Computed properties of Co2NiGe6 (P-3m1)

Co2NiGe6 was derived from Co2NiSi6 (P-3m1; itself made from CoSi2 by substitution) by replacing Si by Ge.

How was it computed?
VASP relaxed the cell in PBE, with PBE PAW potentials (Co, Ni, Ge_d), a 500 eV cutoff, Gaussian smearing of 0.1 eV. A copy was also relaxed with the machine-learned potential SevenNet-0 and PBEsol (GPAW).

Computing times, on virtual CPUs of a shared server
Method | k-points | One run
PBE (VASP) | 10×10×4 | not given
PBEsol (GPAW) | 10×10×4 | 3.7 min on 2 CPUs
MS2 (GPAW) | 10×10×4 | 5.2 min on 4 CPUs
SevenNet-0 | n/a | under 1 s on 1 CPU
One run is the wall time to compute the 9-atom cell from scratch, at fixed geometry with those k-points, plus any analysis of its bands, orbitals and charges, which differs between methods.

The density of states is a broadened average over interpolated bands, and can be 20% or more from the value at the Fermi level itself. The properties listed below are for a state with no moment on Co or Ni.

What does the calculation predict?
Property | PBE | SevenNet-0 | PBEsol
Formation energy (eV/atom) | −0.156 | −0.196 | −0.238
Volume per atom (Å³) | 15.38 | 15.40 | 14.75
Bulk modulus (GPa) | n/a | 112 | n/a
Density of states at E_F (states/eV per atom) | 0.36 | n/a | 0.31
Highest phonon at Γ (cm⁻¹) | n/a | 233 | n/a

It has no band gap in PBE, and the states at the Fermi level are mainly Co d and Ge p.

What is known of its stability?
At 0 K, local-orbital LDA in the program SIESTA finds no imaginary vibration at the zone centre.

Where are the atoms?
data_Co2NiGe6
_symmetry_space_group_name_H-M 'P-3m1'
_symmetry_Int_Tables_number 164
_cell_length_a 4.015
_cell_length_b 4.015
_cell_length_c 9.917
_cell_angle_alpha 90
_cell_angle_beta 90
_cell_angle_gamma 120
loop_
_atom_site_label
_atom_site_fract_x
_atom_site_fract_y
_atom_site_fract_z
Ge1 0 0 0.2546
Ge2 0.3333 0.6667 0.0876
Ge3 0.6667 0.3333 0.4191
Co1 0.3333 0.6667 0.3324
Ni1 0 0 0